Monoclinic Al3InB4Sb6As2 from first principles

Al3InB4Sb6As2 was built from In2B2P3As (P3m1; itself made from BP by substitution) by replacing P by Sb, then replacing 75% of the In by Al in an ordered pattern.

r2SCAN+rVV10: meta-GGA DFT (VASP), gave the structure
rev-vdW-DF2: plane-wave DFT (VASP), relaxed for itself

Computing times, on virtual CPUs of a shared Intel Xeon server
Method | k-points | One run
r2SCAN+rVV10 (VASP) | 7×7×7 | 7.2 min on 16 CPUs
rev-vdW-DF2 (VASP) | 7×7×7 | 2.8 min on 16 CPUs
One run is the wall time to compute the 16-atom cell from scratch, at fixed geometry with those k-points, plus any analysis of its bands, orbitals and charges, which differs between methods.

The density of states is a broadened average over interpolated bands, and can be 20% or more from the value at the Fermi level itself.

The crystal is monoclinic, Cm (No. 8), with a = 27.728 Å, b = 3.943 Å, c = 6.826 Å, β = 104.2°. Its sites are B 2a (0.4994, 0, 0.835), 2a (0.0006, 0, 0.332), 2a (0.2443, 0, 0.575), 2a (0.7450, 0, 0.080); Sb 2a (0.7729, 0, 0.440), 2a (0.2717, 0, 0.938), 2a (0.4139, 0, 0.750), 2a (0.9148, 0, 0.246), 2a (0.5290, 0, 0.196), 2a (0.0243, 0, 0.691); As 2a (0.1656, 0, 0.487), 2a (0.6672, 0, 0.013); Al 2a (0.8723, 0, 0.538), 2a (0.3709, 0, 0.039), 2a (0.6308, 0, 0.298); In 2a (0.1273, 0, 0.794).

Method | Formation energy (eV/atom) | Volume per atom (Å³) | Density of states within 0.4 eV of E_F (states/eV per atom)
r2SCAN+rVV10 | 0.173 | 22.60 | 0.08
rev-vdW-DF2 | 0.241 | 22.94 | 0.11

It has no band gap in r2SCAN+rVV10.

In r2SCAN+rVV10 it is unstable against its elements.